Relaxed structures: Co4NiPtCu2

In Co4NiPtCu2, every Pt atom was replaced by Ru or Ir. Each began in the structure of Co4NiPtCu2, and the atoms and the lattice relaxed within its symmetry.

Co4NiPtCu2 (P2/m), spin-polarized, relaxed in PBEsol (VASP):
{"group": "P2/m", "cell": {"a": 4.306, "b": 2.557, "c": 8.41, "beta": 100.79}, "sites": [["Co", "2m", 0.2427, 0, 0.7408], ["Co", "2n", 0.2465, 0.5, 0.2571], ["Cu", "1a", 0, 0, 0], ["Cu", "1g", 0.5, 0, 0.5], ["Ni", "1f", 0, 0.5, 0.5], ["Pt", "1e", 0.5, 0.5, 0]]}

Co4NiPtCu2 (P2/m), spin-polarized, relaxed in r2SCAN (VASP):
{"group": "P2/m", "cell": {"a": 4.313, "b": 2.595, "c": 8.589, "beta": 102.29}, "sites": [["Co", "2m", 0.2407, 0, 0.7405], ["Co", "2n", 0.2471, 0.5, 0.2563], ["Cu", "1a", 0, 0, 0], ["Cu", "1g", 0.5, 0, 0.5], ["Ni", "1f", 0, 0.5, 0.5], ["Pt", "1e", 0.5, 0.5, 0]]}

Co4NiPtCu2 (P2/m), spin-polarized, relaxed in LDA (SIESTA):
{"group": "P2/m", "cell": {"a": 4.263, "b": 2.533, "c": 8.301, "beta": 100.82}, "sites": [["Co", "2m", 0.2426, 0, 0.7401], ["Co", "2n", 0.2458, 0.5, 0.2573], ["Cu", "1a", 0, 0, 0], ["Cu", "1g", 0.5, 0, 0.5], ["Ni", "1f", 0, 0.5, 0.5], ["Pt", "1e", 0.5, 0.5, 0]]}

Co4NiRuCu2 (P2/m), spin-polarized, relaxed in LDA (SIESTA):
{"group": "P2/m", "cell": {"a": 4.299, "b": 2.468, "c": 8.187, "beta": 99.77}, "sites": [["Co", "2m", 0.246, 0, 0.7451], ["Co", "2n", 0.2479, 0.5, 0.2534], ["Cu", "1a", 0, 0, 0], ["Cu", "1g", 0.5, 0, 0.5], ["Ni", "1f", 0, 0.5, 0.5], ["Ru", "1e", 0.5, 0.5, 0]]}

Co4NiIrCu2 (P2/m), spin-polarized, relaxed in r2SCAN (VASP):
{"group": "P2/m", "cell": {"a": 4.274, "b": 2.614, "c": 8.524, "beta": 102.77}, "sites": [["Co", "2m", 0.243, 0, 0.7434], ["Co", "2n", 0.2531, 0.5, 0.2553], ["Cu", "1a", 0, 0, 0], ["Cu", "1g", 0.5, 0, 0.5], ["Ir", "1e", 0.5, 0.5, 0], ["Ni", "1f", 0, 0.5, 0.5]]}

Co4NiIrCu2 (P2/m), spin-polarized, relaxed in LDA (SIESTA):
{"group": "P2/m", "cell": {"a": 4.279, "b": 2.507, "c": 8.229, "beta": 100.41}, "sites": [["Co", "2m", 0.2462, 0, 0.7437], ["Co", "2n", 0.2472, 0.5, 0.2558], ["Cu", "1a", 0, 0, 0], ["Cu", "1g", 0.5, 0, 0.5], ["Ir", "1e", 0.5, 0.5, 0], ["Ni", "1f", 0, 0.5, 0.5]]}
